Relaxed structures: Cs2TiP2

In Cs2TiP2, one Ti atom in 6 was replaced by V or Nb. All runs used one cell of 30 atoms, in which the atoms and the lattice relaxed.

Cs2TiP2 (Ibam), relaxed in HSE06:
{"group": "Ibam", "cell": {"a": 7.76, "b": 14.175, "c": 6.447}, "sites": [["Cs", "8j", 0.1504, 0.1533, 0.5], ["P", "8j", 0.1608, 0.4119, 0.5], ["Ti", "4b", 0, 0.5, 0.25]]}

Cs2TiP2 (Ibam), relaxed in PBEsol:
{"group": "Ibam", "cell": {"a": 7.527, "b": 13.964, "c": 6.415}, "sites": [["Cs", "8j", 0.1483, 0.346, 0], ["P", "8j", 0.1648, 0.0898, 0], ["Ti", "4a", 0, 0, 0.25]]}

Cs2TiP2 (Ibam), relaxed in r2SCAN+rVV10:
{"group": "Ibam", "cell": {"a": 7.58, "b": 14.074, "c": 6.449}, "sites": [["Cs", "8j", 0.1449, 0.3451, 0], ["P", "8j", 0.1646, 0.0892, 0], ["Ti", "4a", 0, 0, 0.25]]}

V substituting for Ti in Cs2TiP2 (Ibam), 1 in 6, spin-polarized, relaxed in HSE06:
{"group": "C2", "cell": {"a": 10.067, "b": 14.168, "c": 15.005, "beta": 98.53}, "sites": [["Cs", "4c", 0.0167, 0.0973, 0.1343], ["Cs", "4c", 0.0195, 0.9029, 0.6336], ["Cs", "4c", 0.1481, 0.597, 0.1996], ["Cs", "4c", 0.1498, 0.4028, 0.6985], ["Cs", "4c", 0.1835, 0.4039, 0.9665], ["Cs", "4c", 0.1847, 0.5962, 0.4669], ["P", "4c", 0.0234, 0.8387, 0.1373], ["P", "4c", 0.0238, 0.1629, 0.6332], ["P", "4c", 0.142, 0.3387, 0.1973], ["P", "4c", 0.1431, 0.6617, 0.6958], ["P", "4c", 0.1859, 0.3355, 0.4718], ["P", "4c", 0.1909, 0.6625, 0.9703], ["Ti", "2a", 0, 0.7507, 0], ["Ti", "4c", 0.1653, 0.2496, 0.3346], ["Ti", "4c", 0.1676, 0.7504, 0.8328], ["V", "2b", 0, 0.2492, 0.5]]}

V substituting for Ti in Cs2TiP2 (Ibam), 1 in 6, spin-polarized, relaxed in PBEsol:
{"group": "C2", "cell": {"a": 9.865, "b": 13.946, "c": 14.808, "beta": 99.68}, "sites": [["Cs", "4c", 0.0145, 0.0968, 0.1344], ["Cs", "4c", 0.0191, 0.9034, 0.632], ["Cs", "4c", 0.1494, 0.5967, 0.2007], ["Cs", "4c", 0.1531, 0.4036, 0.7004], ["Cs", "4c", 0.1823, 0.5941, 0.4661], ["Cs", "4c", 0.1824, 0.4051, 0.9663], ["P", "4c", 0.0255, 0.8405, 0.1388], ["P", "4c", 0.0289, 0.1615, 0.6329], ["P", "4c", 0.1385, 0.3405, 0.1965], ["P", "4c", 0.1411, 0.6602, 0.6941], ["P", "4c", 0.1875, 0.3364, 0.4757], ["P", "4c", 0.1941, 0.6611, 0.9717], ["Ti", "2a", 0, 0.7508, 0], ["Ti", "4c", 0.1647, 0.2498, 0.3352], ["Ti", "4c", 0.1682, 0.7505, 0.8326], ["V", "2b", 0, 0.2491, 0.5]]}

V substituting for Ti in Cs2TiP2 (Ibam), 1 in 6, spin-polarized, relaxed in r2SCAN:
{"group": "C2", "cell": {"a": 10.041, "b": 14.192, "c": 14.966, "beta": 98.52}, "sites": [["Cs", "4c", 0.0126, 0.0967, 0.1347], ["Cs", "4c", 0.0217, 0.9044, 0.6318], ["Cs", "4c", 0.1471, 0.5958, 0.2006], ["Cs", "4c", 0.1564, 0.4035, 0.7006], ["Cs", "4c", 0.1808, 0.5947, 0.4654], ["Cs", "4c", 0.1826, 0.4048, 0.9664], ["P", "4c", 0.0221, 0.839, 0.1378], ["P", "4c", 0.0311, 0.1618, 0.6329], ["P", "4c", 0.1382, 0.3385, 0.1981], ["P", "4c", 0.146, 0.6618, 0.6946], ["P", "4c", 0.187, 0.3368, 0.4757], ["P", "4c", 0.1925, 0.6622, 0.9705], ["Ti", "2a", 0, 0.7505, 0], ["Ti", "4c", 0.1617, 0.2498, 0.3365], ["Ti", "4c", 0.17, 0.7504, 0.8323], ["V", "2b", 0, 0.2493, 0.5]]}

V substituting for Ti in Cs2TiP2 (Ibam), 1 in 6, spin-polarized, relaxed in r2SCAN+rVV10:
{"group": "C2", "cell": {"a": 9.928, "b": 14.072, "c": 14.857, "beta": 99.18}, "sites": [["Cs", "4c", 0.0111, 0.0959, 0.1339], ["Cs", "4c", 0.0196, 0.9052, 0.6309], ["Cs", "4c", 0.1492, 0.5952, 0.2015], ["Cs", "4c", 0.1577, 0.4047, 0.7017], ["Cs", "4c", 0.179, 0.5934, 0.4645], ["Cs", "4c", 0.1808, 0.4056, 0.9656], ["P", "4c", 0.0238, 0.8398, 0.1386], ["P", "4c", 0.0326, 0.1609, 0.6337], ["P", "4c", 0.1368, 0.3394, 0.1975], ["P", "4c", 0.1441, 0.661, 0.6937], ["P", "4c", 0.1889, 0.3375, 0.4768], ["P", "4c", 0.1942, 0.6614, 0.9713], ["Ti", "2a", 0, 0.7505, 0], ["Ti", "4c", 0.1619, 0.2497, 0.3366], ["Ti", "4c", 0.1698, 0.7504, 0.8322], ["V", "2b", 0, 0.2492, 0.5]]}

Nb substituting for Ti in Cs2TiP2 (Ibam), 1 in 6, spin-polarized, relaxed in HSE06:
{"group": "C2", "cell": {"a": 10.108, "b": 14.188, "c": 15.079, "beta": 98.68}, "sites": [["Cs", "4c", 0.0173, 0.903, 0.6339], ["Cs", "4c", 0.0174, 0.0971, 0.1334], ["Cs", "4c", 0.1494, 0.5966, 0.1991], ["Cs", "4c", 0.1509, 0.4039, 0.7019], ["Cs", "4c", 0.1816, 0.596, 0.4663], ["Cs", "4c", 0.1841, 0.4034, 0.9675], ["Nb", "2b", 0, 0.2499, 0.5], ["P", "4c", 0.0239, 0.8381, 0.1367], ["P", "4c", 0.0248, 0.1616, 0.6378], ["P", "4c", 0.1419, 0.6618, 0.6969], ["P", "4c", 0.1436, 0.3382, 0.196], ["P", "4c", 0.1901, 0.6621, 0.9702], ["P", "4c", 0.1922, 0.3382, 0.471], ["Ti", "2a", 0, 0.7501, 0], ["Ti", "4c", 0.1661, 0.75, 0.8335], ["Ti", "4c", 0.1679, 0.2499, 0.3325]]}

Nb substituting for Ti in Cs2TiP2 (Ibam), 1 in 6, spin-polarized, relaxed in PBEsol:
{"group": "C2", "cell": {"a": 9.914, "b": 13.958, "c": 14.887, "beta": 99.75}, "sites": [["Cs", "4c", 0.0143, 0.0962, 0.1328], ["Cs", "4c", 0.0165, 0.9035, 0.6322], ["Cs", "4c", 0.15, 0.5957, 0.1999], ["Cs", "4c", 0.1541, 0.4046, 0.7027], ["Cs", "4c", 0.18, 0.5951, 0.4654], ["Cs", "4c", 0.1827, 0.4041, 0.9666], ["Nb", "2b", 0, 0.2502, 0.5], ["P", "4c", 0.026, 0.8397, 0.1381], ["P", "4c", 0.0292, 0.16, 0.6392], ["P", "4c", 0.1393, 0.3394, 0.1946], ["P", "4c", 0.1402, 0.6605, 0.6952], ["P", "4c", 0.1933, 0.6604, 0.9716], ["P", "4c", 0.1955, 0.3403, 0.4736], ["Ti", "2a", 0, 0.7499, 0], ["Ti", "4c", 0.1669, 0.7501, 0.8335], ["Ti", "4c", 0.1674, 0.2504, 0.3327]]}

Nb substituting for Ti in Cs2TiP2 (Ibam), 1 in 6, spin-polarized, relaxed in r2SCAN:
{"group": "C2", "cell": {"a": 10.084, "b": 14.203, "c": 15.103, "beta": 99.34}, "sites": [["Cs", "4c", 0.0152, 0.0963, 0.1324], ["Cs", "4c", 0.0154, 0.9037, 0.6328], ["Cs", "4c", 0.1515, 0.5959, 0.2002], ["Cs", "4c", 0.1527, 0.4047, 0.7028], ["Cs", "4c", 0.1797, 0.5951, 0.4655], ["Cs", "4c", 0.1819, 0.4043, 0.9663], ["Nb", "2b", 0, 0.2499, 0.5], ["P", "4c", 0.0248, 0.8384, 0.1371], ["P", "4c", 0.0259, 0.1614, 0.638], ["P", "4c", 0.1409, 0.6616, 0.6966], ["P", "4c", 0.1426, 0.3384, 0.1953], ["P", "4c", 0.1912, 0.6619, 0.9708], ["P", "4c", 0.1929, 0.3383, 0.4716], ["Ti", "2a", 0, 0.7501, 0], ["Ti", "4c", 0.1662, 0.7501, 0.8337], ["Ti", "4c", 0.1681, 0.25, 0.3322]]}

Nb substituting for Ti in Cs2TiP2 (Ibam), 1 in 6, spin-polarized, relaxed in r2SCAN+rVV10:
{"group": "C2", "cell": {"a": 9.974, "b": 14.079, "c": 14.995, "beta": 99.96}, "sites": [["Cs", "4c", 0.0133, 0.0954, 0.1314], ["Cs", "4c", 0.0137, 0.9046, 0.6319], ["Cs", "4c", 0.1532, 0.5951, 0.2011], ["Cs", "4c", 0.1544, 0.4056, 0.7035], ["Cs", "4c", 0.178, 0.5943, 0.4646], ["Cs", "4c", 0.1801, 0.4051, 0.9653], ["Nb", "2b", 0, 0.2499, 0.5], ["P", "4c", 0.0263, 0.8393, 0.1379], ["P", "4c", 0.0276, 0.1605, 0.639], ["P", "4c", 0.1394, 0.6608, 0.6958], ["P", "4c", 0.1408, 0.3392, 0.1945], ["P", "4c", 0.1928, 0.6611, 0.9717], ["P", "4c", 0.1947, 0.3391, 0.4724], ["Ti", "2a", 0, 0.7501, 0], ["Ti", "4c", 0.1663, 0.7501, 0.8337], ["Ti", "4c", 0.168, 0.25, 0.3322]]}
